Relaxed structures: MgZnSi2O6

In MgZnSi2O6, one Si atom in 8 (site 1 of 2) was replaced by V, In or Sb. All runs used one cell of 40 atoms, in which the atoms and the lattice relaxed.

V substituting for Si (site 1 of 2) in MgZnSi2O6 (R3), 1 in 8, spin-polarized, relaxed in PBEsol:
{"group": "R3", "cell": {"a": 9.575, "c": 13.691}, "sites": [["Mg", "3a", 0, 0, 0.6404], ["Mg", "9b", 0.1673, 0.8321, 0.9722], ["O", "9b", 0.0065, 0.6899, 0.5704], ["O", "9b", 0.0072, 0.1877, 0.5712], ["O", "9b", 0.025, 0.3538, 0.093], ["O", "9b", 0.0268, 0.1738, 0.2416], ["O", "9b", 0.0323, 0.8471, 0.0888], ["O", "9b", 0.1482, 0.6697, 0.0924], ["O", "9b", 0.1611, 0.1404, 0.759], ["O", "9b", 0.1718, 0.0222, 0.905], ["Si", "3a", 0, 0, 0.8423], ["Si", "9b", 0.1665, 0.3336, 0.4932], ["Si", "9b", 0.169, 0.8297, 0.1747], ["V", "3a", 0, 0, 0.1584], ["Zn", "3a", 0, 0, 0.3689], ["Zn", "9b", 0.0016, 0.5002, 0.3685]]}

In substituting for Si (site 1 of 2) in MgZnSi2O6 (R3), 1 in 8, relaxed in PBEsol:
{"group": "R3", "cell": {"a": 9.674, "c": 13.731}, "sites": [["In", "3a", 0, 0, 0.1474], ["Mg", "3a", 0, 0, 0.6408], ["Mg", "9b", 0.1668, 0.8311, 0.9693], ["O", "9b", 0.0003, 0.8198, 0.4281], ["O", "9b", 0.0084, 0.1871, 0.5726], ["O", "9b", 0.0087, 0.6933, 0.5703], ["O", "9b", 0.0253, 0.3541, 0.095], ["O", "9b", 0.0315, 0.1847, 0.2451], ["O", "9b", 0.033, 0.8265, 0.0842], ["O", "9b", 0.1611, 0.1376, 0.7595], ["O", "9b", 0.1709, 0.0219, 0.9053], ["Si", "3a", 0, 0, 0.8427], ["Si", "9b", 0.1655, 0.3338, 0.4942], ["Si", "9b", 0.1699, 0.8263, 0.1756], ["Zn", "3a", 0, 0, 0.3636], ["Zn", "9b", 0.0089, 0.5019, 0.3692]]}

Sb substituting for Si (site 1 of 2) in MgZnSi2O6 (R3), 1 in 8, spin-polarized, relaxed in PBEsol:
{"group": "R3", "cell": {"a": 9.701, "c": 13.742}, "sites": [["Mg", "3a", 0, 0, 0.6403], ["Mg", "9b", 0.1672, 0.8296, 0.9694], ["O", "9b", 0.0022, 0.8208, 0.4291], ["O", "9b", 0.0071, 0.1881, 0.5737], ["O", "9b", 0.0094, 0.6942, 0.571], ["O", "9b", 0.0278, 0.3548, 0.0945], ["O", "9b", 0.0301, 0.8212, 0.0846], ["O", "9b", 0.0314, 0.1798, 0.2414], ["O", "9b", 0.1613, 0.1362, 0.7598], ["O", "9b", 0.1706, 0.0202, 0.9052], ["Sb", "3a", 0, 0, 0.1451], ["Si", "3a", 0, 0, 0.8429], ["Si", "9b", 0.1646, 0.334, 0.4944], ["Si", "9b", 0.1698, 0.8229, 0.1751], ["Zn", "3a", 0, 0, 0.37], ["Zn", "9b", 0.0128, 0.5021, 0.3689]]}
